Relaxed structures: InGa6P5As2

In InGa6P5As2, every P atom was replaced by N or Sb. Each began in the structure of InGa6P5As2, and the atoms and the lattice relaxed within its symmetry.

InGa6N5As2 (R3m), unstable to distortion according to a learned potential, relaxed in r2SCAN:
{"group": "R3m", "cell": {"a": 3.225, "c": 69.375}, "sites": [["As", "3a", 0, 0, 0.4432], ["As", "3a", 0, 0, 0.9041], ["Ga", "3a", 0, 0, 0.2955], ["Ga", "3a", 0, 0, 0.4077], ["Ga", "3a", 0, 0, 0.5917], ["Ga", "3a", 0, 0, 0.7034], ["Ga", "3a", 0, 0, 0.8618], ["Ga", "3a", 0, 0, 0.9994], ["In", "3a", 0, 0, 0.1508], ["N", "3a", 0, 0, 0.0272], ["N", "3a", 0, 0, 0.1915], ["N", "3a", 0, 0, 0.3232], ["N", "3a", 0, 0, 0.6194], ["N", "3a", 0, 0, 0.7312]]}

InGa6N5As2 (R3m), unstable to distortion according to a learned potential, relaxed in PBEsol:
{"group": "R3m", "cell": {"a": 3.213, "c": 69.556}, "sites": [["As", "3a", 0, 0, 0.0962], ["As", "3a", 0, 0, 0.5566], ["Ga", "3a", 0, 0, 0.0002], ["Ga", "3a", 0, 0, 0.1396], ["Ga", "3a", 0, 0, 0.2963], ["Ga", "3a", 0, 0, 0.4079], ["Ga", "3a", 0, 0, 0.5921], ["Ga", "3a", 0, 0, 0.7041], ["In", "3a", 0, 0, 0.8504], ["N", "3a", 0, 0, 0.2686], ["N", "3a", 0, 0, 0.3803], ["N", "3a", 0, 0, 0.6764], ["N", "3a", 0, 0, 0.8089], ["N", "3a", 0, 0, 0.9725]]}
